Relaxed structures: MgZn2O3

In MgZn2O3, one O atom in 12 (next to 4 Zn) was replaced by N or Br. All runs used one cell of 24 atoms, in which the atoms and the lattice relaxed.

N substituting for O (next to 4 Zn) in MgZn2O3 (P21), 1 in 12, spin-polarized, relaxed in PBE (VASP):
24
Lattice="-3.2869 -0.0055 5.253 -3.2875 0.0041 -5.2534 -1.6455 -8.5594 0.0077" pbc="T T T"
O -4.935 -6.632 -3.241
O -3.3 -3.844 -3.236
Zn -3.287 -7.649 -2.668
Mg -4.933 -4.755 -2.598
Zn -3.251 -1.92 -2.649
O -6.576 -7.601 -0.639
O -3.288 -7.59 -0.627
O -4.933 -4.723 -0.604
O -1.644 -4.717 -0.615
O -3.298 -1.914 -0.621
Zn -4.936 -6.635 0.002
Zn -1.641 -6.628 -0.002
Mg -6.576 -3.807 0.024
Mg -3.288 -3.808 0.023
Zn -4.931 -0.933 0.011
Zn -1.644 -0.938 -0.024
O -4.929 -6.631 2.015
O -3.278 -3.847 2.017
N -4.931 -0.965 2.009
O -1.644 -0.98 1.995
Zn -3.289 -7.625 2.596
Mg -4.932 -4.748 2.644
Zn -3.323 -1.924 2.606
O -3.277 -1.918 4.632

Br substituting for O (next to 4 Zn) in MgZn2O3 (P21), 1 in 12, relaxed in PBE (VASP):
24
Lattice="-3.3525 0.0217 5.4144 -3.3525 -0.0194 -5.4143 -1.6733 -8.7534 -0.0332" pbc="T T T"
O -5.027 -6.763 -3.377
O -3.374 -4.032 -3.365
Mg -5.058 -4.914 -2.68
Zn -3.634 -2.228 -2.624
Zn -3.337 -7.344 -2.516
O -6.698 -7.711 -0.765
O -5.035 -4.826 -0.661
O -1.671 -4.829 -0.665
O -3.341 -2.021 -0.653
O -3.35 -7.733 -0.571
Zn -5.026 -0.923 -0.493
Zn -5.063 -6.768 0.014
Zn -1.632 -6.77 0
Mg -6.71 -3.933 0.025
Mg -3.349 -3.94 0.004
Zn -1.677 -0.97 -0.037
O -5.012 -6.699 2.049
O -3.335 -3.982 2.026
O -1.676 -0.967 2.034
Br -5.032 -0.9 2.02
Zn -3.352 -7.739 2.594
Mg -5.006 -4.82 2.735
Zn -3.076 -2.192 2.794
O -3.364 -2 4.767
